Relaxed structures: AgGaTe2

In AgGaTe2, a fraction x of the Ga atoms was replaced by Al. Every composition used one cell of 8 atoms with 2 of these sites, and the atoms and the lattice relaxed.

AgGaTe2 (I-42d), relaxed in PBE+D3 (SIESTA):
{"group": "I-42d", "cell": {"a": 6.384, "c": 12.199}, "sites": [["Ag", "4a", 0, 0, 0], ["Ga", "4b", 0, 0, 0.5], ["Te", "8d", 0.2339, 0.25, 0.625]]}

Ag2AlGaTe4 (I-4), relaxed in PBEsol (VASP):
{"group": "I-4", "cell": {"a": 6.277, "c": 12.127}, "sites": [["Ag", "2a", 0, 0, 0], ["Ag", "2c", 0, 0.5, 0.25], ["Al", "2d", 0, 0.5, 0.75], ["Ga", "2b", 0, 0, 0.5], ["Te", "8g", 0.2358, 0.2499, 0.6253]]}

Ag2AlGaTe4 (I-4), relaxed in PBE+D3 (SIESTA):
{"group": "I-4", "cell": {"a": 6.387, "c": 12.136}, "sites": [["Ag", "2a", 0, 0, 0], ["Ag", "2c", 0, 0.5, 0.25], ["Al", "2d", 0, 0.5, 0.75], ["Ga", "2b", 0, 0, 0.5], ["Te", "8g", 0.2317, 0.2513, 0.626]]}

AgAlTe2 (I-42d), relaxed in PBE+D3 (SIESTA):
{"group": "I-42d", "cell": {"a": 6.393, "c": 12.049}, "sites": [["Ag", "4a", 0, 0, 0], ["Al", "4b", 0, 0, 0.5], ["Te", "8d", 0.2292, 0.25, 0.625]]}
